Orthorhombic Sc2GaAlAs4 from first principles

Sc2GaAlAs4 was modelled from In2GaAlAs4 (Amm2; itself made from InGaAs2 by substitution) by replacing In by Sc.

How was it computed?
r2SCAN: meta-GGA DFT (VASP), gave the structure
G0W0@PBE: many-body GW (VASP), at the r2SCAN geometry
PBEsol: plane-wave DFT (VASP), relaxed for itself
SevenNet-l3i5: machine-learned potential, relaxed for itself

Computing times, on virtual CPUs of a shared Intel Xeon server
Method | k-points | One run
r2SCAN (VASP) | 7×4×4 | 4.1 min on 1 CPU
PBEsol (VASP) | 7×4×4 | 2 min on 1 CPU
LAK (VASP) | 7×4×4 | 5.7 min on 1 CPU
G0W0@PBE (VASP) | 3×2×2 | 11 min on 12 CPUs
SevenNet-l3i5 | n/a | under 1 s on 1 CPU
One run is the wall time to compute the 8-atom cell from scratch, at fixed geometry with those k-points, plus any analysis of its bands, orbitals and charges, which differs between methods.

The G0W0@PBE k-mesh misses a band edge, which was reached by a step of 0.41 eV along the r2SCAN bands.

Where are the atoms?
Orthorhombic, Amm2 (No. 38), with a = 4.110 Å, b = 8.219 Å, c = 12.158 Å
Al 2b (1/2, 0, 0.2494)
Ga 2b (1/2, 0, 0.7505)
As 2a (0, 0, 0.6348), 4e (1/2, 0.249, 0.3651), 2a (0, 0, 0.1351)
Sc 4d (0, 0.251, 1/2)

Sc has 4 As at 2.63 Å; Al has 4 As at 2.48 Å; Ga has 4 As at 2.49 Å.

What does the calculation predict?
Property | Method and value
Band gap (eV) | r2SCAN gives 0.88, G0W0@PBE gives 1.36, PBEsol gives 0.47
Formation energy (eV/atom) | r2SCAN gives −0.741, PBEsol gives −0.514, SevenNet-l3i5 gives −0.566
Volume per atom (Å³) | r2SCAN gives 25.67, PBEsol gives 25.34, SevenNet-l3i5 gives 26.57
Bulk modulus (GPa) | SevenNet-l3i5 gives 52
Harmonic-mean electron mass (m_e) | r2SCAN gives 0.406, PBEsol gives 0.395
Harmonic-mean hole mass (m_e) | r2SCAN gives 0.82, PBEsol gives 0.77

In r2SCAN the gap is indirect; the valence edge is mainly As p; the conduction edge is mainly Sc d.

What is known of its stability?
At 0 K, r2SCAN finds no imaginary vibration at the zone centre, though PBEsol finds almost no stiffness against one strain.